Relaxed structures: V2W3CN4

One point defect at a time was put into V2W3CN4: N vacancy (site 4 of 4); W vacancy (site 3 of 3). The perfect cell has 40 atoms. Its lattice was held, and the atoms relaxed.

A neutral N vacancy (site 4 of 4) in V2W3CN4 (P3m1), 40-atom cell, relaxed in r2SCAN:
{"group": "P3m1", "cell": {"a": 5.674, "c": 13.817}, "sites": [["C", "1b", "1/3", "2/3", 0.7992], ["C", "3d", 0.3341, 0.1671, 0.7989], ["N", "1b", "1/3", "2/3", 0.0075], ["N", "1b", "1/3", "2/3", 0.3975], ["N", "1b", "1/3", "2/3", 0.6015], ["N", "3d", 0.3304, 0.1652, 0.4021], ["N", "3d", 0.3321, 0.1661, 0.0021], ["N", "3d", 0.333, 0.1665, 0.1959], ["N", "3d", 0.3337, 0.1669, 0.602], ["V", "1a", 0, 0, 0.0977], ["V", "1a", 0, 0, 0.7027], ["V", "3d", 0.5002, 0.0003, 0.703], ["V", "3d", 0.5025, 0.0049, 0.0996], ["W", "1a", 0, 0, 0.2947], ["W", "1a", 0, 0, 0.5035], ["W", "1a", 0, 0, 0.8998], ["W", "3d", 0.0008, 0.5004, 0.9006], ["W", "3d", 0.0045, 0.5022, 0.2936], ["W", "3d", 0.5003, 0.0006, 0.503]]}

A neutral N vacancy (site 4 of 4) in V2W3CN4 (P3m1), 40-atom cell, relaxed in PBEsol:
{"group": "P3m1", "cell": {"a": 5.645, "c": 13.756}, "sites": [["C", "1b", "1/3", "2/3", 0.7988], ["C", "3d", 0.3342, 0.1671, 0.7985], ["N", "1b", "1/3", "2/3", 0.0078], ["N", "1b", "1/3", "2/3", 0.3969], ["N", "1b", "1/3", "2/3", 0.6027], ["N", "3d", 0.3306, 0.1653, 0.402], ["N", "3d", 0.3325, 0.1663, 0.0026], ["N", "3d", 0.3329, 0.1665, 0.195], ["N", "3d", 0.3337, 0.1669, 0.6034], ["V", "1a", 0, 0, 0.0977], ["V", "1a", 0, 0, 0.7019], ["V", "3d", 0.5002, 0.0003, 0.7022], ["V", "3d", 0.5024, 0.0048, 0.0991], ["W", "1a", 0, 0, 0.2947], ["W", "1a", 0, 0, 0.5036], ["W", "1a", 0, 0, 0.8999], ["W", "3d", 0.0008, 0.5004, 0.9006], ["W", "3d", 0.0031, 0.5015, 0.2942], ["W", "3d", 0.5005, 0.001, 0.5031]]}

A neutral W vacancy (site 3 of 3) in V2W3CN4 (P3m1), 40-atom cell, relaxed in r2SCAN:
{"group": "P3m1", "cell": {"a": 5.674, "c": 13.817}, "sites": [["C", "1b", "1/3", "2/3", 0.7986], ["C", "3d", 0.3327, 0.1664, 0.7988], ["N", "1b", "1/3", "2/3", 0.003], ["N", "1b", "1/3", "2/3", 0.1985], ["N", "1b", "1/3", "2/3", 0.3971], ["N", "1b", "1/3", "2/3", 0.5999], ["N", "3d", 0.3327, 0.1664, 0.6007], ["N", "3d", 0.3334, 0.1667, 0.0036], ["N", "3d", 0.3367, 0.1684, 0.4033], ["N", "3d", 0.3403, 0.1702, 0.1936], ["V", "1a", 0, 0, 0.1059], ["V", "1a", 0, 0, 0.7019], ["V", "3d", 0.0001, 0.5001, 0.7026], ["V", "3d", 0.504, 0.008, 0.1], ["W", "1a", 0, 0, 0.497], ["W", "1a", 0, 0, 0.9011], ["W", "3d", 0.0002, 0.5001, 0.9003], ["W", "3d", 0.0002, 0.5001, 0.2953], ["W", "3d", 0.5021, 0.0043, 0.5024]]}

A neutral W vacancy (site 3 of 3) in V2W3CN4 (P3m1), 40-atom cell, relaxed in PBEsol:
{"group": "P3m1", "cell": {"a": 5.645, "c": 13.756}, "sites": [["C", "1b", "1/3", "2/3", 0.7983], ["C", "3d", 0.3327, 0.1664, 0.7984], ["N", "1b", "1/3", "2/3", 0.0035], ["N", "1b", "1/3", "2/3", 0.198], ["N", "1b", "1/3", "2/3", 0.3968], ["N", "1b", "1/3", "2/3", 0.6012], ["N", "3d", 0.3328, 0.1664, 0.6019], ["N", "3d", 0.3332, 0.1666, 0.004], ["N", "3d", 0.3357, 0.1679, 0.4026], ["N", "3d", 0.3394, 0.1697, 0.1935], ["V", "1a", 0, 0, 0.1056], ["V", "1a", 0, 0, 0.7011], ["V", "3d", 0, 0.5, 0.7019], ["V", "3d", 0.5037, 0.0074, 0.1], ["W", "1a", 0, 0, 0.4971], ["W", "1a", 0, 0, 0.9012], ["W", "3d", 0.0001, 0.5001, 0.9005], ["W", "3d", 0.5004, 0.0008, 0.2954], ["W", "3d", 0.502, 0.0041, 0.5025]]}
